Relaxed structures: PtNb2S6

One point defect at a time was put into a sheet of PtNb2S6: S vacancy (site 1 of 3); Nb vacancy. The perfect cell has 27 atoms. Its lattice was held, and the atoms relaxed.

A sheet of PtNb2S6, relaxed in r2SCAN (VASP):
27
Lattice="1.7442 -9.7104 0 8.0724 6.4618 0 0 0 16.6523" pbc="T T F"
S 2.6 -6.215 6.507
S 2.019 -2.979 6.507
S 1.438 0.258 6.507
S 5.487 -5.697 7.044
S 7.897 -3.593 7.046
S 4.905 -2.46 7.044
S 7.316 -0.357 7.046
S 4.324 0.777 7.044
S 6.734 2.88 7.046
Nb 4.132 -7.611 7.884
Nb 3.551 -4.374 7.884
Nb 2.969 -1.137 7.884
Pt 1.163 -6.474 8.326
Pt 0.581 -3.237 8.326
Pt 0 0 8.326
Nb 6.847 -2.111 8.768
Nb 6.266 1.125 8.768
Nb 5.684 4.362 8.768
S 3.082 -6.129 9.606
S 5.493 -4.025 9.608
S 2.501 -2.892 9.606
S 4.911 -0.788 9.608
S 1.92 0.345 9.606
S 4.33 2.448 9.608
S 8.379 -3.507 10.145
S 7.798 -0.27 10.145
S 7.216 2.967 10.145

A sheet of PtNb2S6, relaxed in PBEsol (VASP):
27
Lattice="1.7154 -9.5504 0 7.9623 6.3594 0 0 0 16.6523" pbc="T T F"
S 2.559 -6.113 6.496
S 1.987 -2.929 6.496
S 1.416 0.254 6.496
S 7.783 -3.531 7.02
S 7.211 -0.348 7.02
S 6.639 2.836 7.02
S 5.413 -5.6 7.067
S 4.841 -2.417 7.067
S 4.269 0.767 7.067
Nb 4.047 -7.489 7.902
Nb 3.475 -4.305 7.902
Nb 2.904 -1.122 7.902
Pt 1.144 -6.367 8.326
Pt 0.572 -3.183 8.326
Pt 0 0 8.326
Nb 6.774 -2.069 8.751
Nb 6.202 1.114 8.751
Nb 5.631 4.298 8.751
S 3.039 -6.027 9.633
S 5.409 -3.958 9.585
S 2.467 -2.843 9.633
S 4.837 -0.774 9.585
S 1.895 0.34 9.633
S 4.265 2.409 9.585
S 8.262 -3.445 10.156
S 7.69 -0.262 10.156
S 7.119 2.922 10.156

A sheet of PtNb2S6, relaxed in WC (SIESTA):
27
Lattice="1.719 -9.5704 0 8.0211 6.3803 0 0 0 16.6523" pbc="T T F"
S 2.575 -6.124 6.481
S 2.002 -2.933 6.481
S 1.429 0.257 6.481
S 5.449 -5.607 7.049
S 7.828 -3.534 7.011
S 4.876 -2.417 7.049
S 7.255 -0.343 7.011
S 4.303 0.773 7.049
S 6.682 2.847 7.011
Nb 4.074 -7.501 7.895
Nb 3.501 -4.311 7.895
Nb 2.928 -1.121 7.895
Pt 1.146 -6.38 8.326
Pt 0.573 -3.19 8.326
Pt 0 0 8.326
Nb 6.812 -2.07 8.757
Nb 6.239 1.121 8.757
Nb 5.666 4.311 8.757
S 3.058 -6.037 9.641
S 5.437 -3.963 9.603
S 2.485 -2.847 9.641
S 4.864 -0.773 9.603
S 1.912 0.343 9.641
S 4.291 2.417 9.603
S 8.311 -3.447 10.172
S 7.738 -0.257 10.172
S 7.165 2.934 10.172

A neutral S vacancy (site 1 of 3) in a sheet of PtNb2S6, 27-atom cell, relaxed in r2SCAN (VASP):
26
Lattice="1.7442 -9.7104 0 8.0724 6.4618 0 0 0 16.6523" pbc="T T F"
S 2.587 -6.211 6.521
S 2.007 -2.981 6.5
S 1.427 0.249 6.521
S 7.923 -3.704 7.039
S 4.934 -2.455 7.024
S 7.302 -0.244 7.039
S 5.523 -5.714 7.053
S 4.352 0.805 7.053
Nb 4.118 -7.614 7.896
Nb 3.573 -4.365 7.864
Nb 2.994 -1.138 7.864
Pt 9.201 0.082 8.341
Pt 8.639 3.222 8.31
Pt 8.073 6.362 8.341
Nb 6.864 -2.108 8.751
Nb 6.241 1.039 8.818
Nb 5.631 4.435 8.818
S 3.082 -6.108 9.599
S 2.533 -2.886 9.566
S 1.927 0.325 9.599
S 4.345 2.451 9.579
S 5.489 -3.979 9.663
S 4.924 -0.833 9.663
S 7.187 2.961 10.04
S 8.365 -3.492 10.164
S 7.79 -0.289 10.164

A neutral S vacancy (site 1 of 3) in a sheet of PtNb2S6, 27-atom cell, relaxed in PBEsol (VASP):
26
Lattice="1.7154 -9.5504 0 7.9623 6.3594 0 0 0 16.6523" pbc="T T F"
S 2.536 -6.113 6.512
S 1.953 -2.935 6.498
S 1.394 0.247 6.512
S 7.812 -3.647 7.007
S 4.863 -2.413 7.023
S 7.198 -0.23 7.007
S 5.443 -5.617 7.081
S 4.292 0.793 7.081
Nb 4.027 -7.492 7.916
Nb 3.501 -4.298 7.87
Nb 2.93 -1.12 7.87
Pt 9.064 0.111 8.345
Pt 8.514 3.172 8.333
Pt 7.964 6.234 8.345
Nb 6.789 -2.067 8.722
Nb 6.194 1.042 8.796
Nb 5.598 4.362 8.796
S 4.292 2.414 9.546
S 3.036 -6 9.624
S 5.409 -3.911 9.621
S 2.515 -2.834 9.591
S 4.854 -0.818 9.621
S 1.902 0.314 9.624
S 7.097 2.918 10.096
S 8.241 -3.429 10.176
S 7.676 -0.284 10.176

A neutral S vacancy (site 1 of 3) in a sheet of PtNb2S6, 27-atom cell, relaxed in WC (SIESTA):
26
Lattice="1.719 -9.5704 0 8.0211 6.3803 0 0 0 16.6523" pbc="T T F"
S 2.555 -6.122 6.495
S 1.978 -2.938 6.478
S 1.411 0.249 6.495
S 7.856 -3.654 7
S 4.901 -2.413 7.007
S 7.239 -0.221 7
S 5.481 -5.628 7.062
S 4.326 0.804 7.062
Nb 4.054 -7.504 7.91
Nb 3.531 -4.303 7.866
Nb 2.959 -1.117 7.866
Pt 9.125 0.122 8.343
Pt 8.578 3.187 8.32
Pt 8.024 6.251 8.343
Nb 6.828 -2.067 8.727
Nb 6.219 1.043 8.805
Nb 5.621 4.376 8.805
S 3.055 -6.009 9.632
S 5.436 -3.914 9.649
S 2.529 -2.839 9.597
S 4.88 -0.819 9.649
S 1.919 0.317 9.632
S 4.31 2.421 9.57
S 7.143 2.93 10.095
S 8.293 -3.43 10.191
S 7.727 -0.279 10.191

A neutral Nb vacancy in a sheet of PtNb2S6, 27-atom cell, relaxed in r2SCAN (VASP):
26
Lattice="1.7442 -9.7104 0 8.0724 6.4618 0 0 0 16.6523" pbc="T T F"
S 2.705 -6.276 6.467
S 1.938 -3.11 6.543
S 1.777 0.262 6.468
S 8.03 -2.951 6.617
S 7.598 -0.842 6.624
S 6.76 3.641 6.842
S 4.768 -2.411 7.013
S 5.503 -5.879 7.145
Nb 3.505 -4.466 7.939
Nb 2.803 -1.347 8.046
Pt 1.804 -9.599 8.096
Nb 4.067 -7.629 8.084
Pt 9.208 -0.144 8.15
Pt 8.511 3.376 8.328
Nb 6.79 -2.016 8.649
S 4.788 0.922 8.571
Nb 5.733 4.175 8.843
S 2.871 -6.179 9.637
S 5.521 -4.024 9.567
S 2.344 -3.084 9.68
S 4.684 -0.838 9.683
S 1.751 0.217 9.679
S 8.361 -3.462 9.829
S 7.624 -0.247 9.867
S 4.128 2.362 9.877
S 7.153 3.043 10.229

A neutral Nb vacancy in a sheet of PtNb2S6, 27-atom cell, relaxed in PBEsol (VASP):
26
Lattice="1.7154 -9.5504 0 7.9623 6.3594 0 0 0 16.6523" pbc="T T F"
S 2.645 -6.144 6.445
S 1.966 -2.947 6.496
S 1.655 0.276 6.516
S 7.524 -0.982 6.643
S 7.897 -3.208 6.733
S 6.64 3.508 6.759
S 5.393 -5.708 7.137
S 4.738 -2.343 7.081
Nb 3.407 -4.339 7.919
Nb 3.976 -7.464 8.068
Nb 2.803 -1.229 8.07
Pt 1.741 -9.512 8.214
Pt 9.103 -0.224 8.151
Pt 8.409 3.371 8.244
S 4.735 0.873 8.487
Nb 6.733 -1.988 8.706
Nb 5.657 4.189 8.77
S 2.83 -6.028 9.642
S 5.401 -3.957 9.551
S 2.287 -2.965 9.667
S 4.665 -0.815 9.721
S 1.757 0.288 9.736
S 4.108 2.379 9.767
S 7.546 -0.189 9.883
S 8.227 -3.424 9.991
S 7.029 2.898 10.077

A neutral Nb vacancy in a sheet of PtNb2S6, 27-atom cell, relaxed in WC (SIESTA):
26
Lattice="1.719 -9.5704 0 8.0211 6.3803 0 0 0 16.6523" pbc="T T F"
S 2.663 -6.164 6.436
S 1.969 -2.97 6.492
S 1.696 0.274 6.494
S 7.56 -0.954 6.623
S 7.953 -3.208 6.704
S 6.687 3.557 6.752
S 5.432 -5.724 7.122
S 4.766 -2.348 7.053
Nb 3.436 -4.355 7.922
Nb 4.006 -7.484 8.073
Nb 2.822 -1.242 8.07
Pt 1.757 -9.529 8.2
Pt 9.159 -0.215 8.156
Pt 8.458 3.389 8.261
S 4.756 0.887 8.46
Nb 6.766 -1.979 8.692
Nb 5.69 4.195 8.785
S 5.436 -3.957 9.566
S 2.848 -6.046 9.657
S 2.306 -2.981 9.684
S 4.697 -0.832 9.727
S 1.773 0.281 9.747
S 4.131 2.399 9.797
S 7.584 -0.182 9.897
S 8.278 -3.414 9.985
S 7.073 2.922 10.119
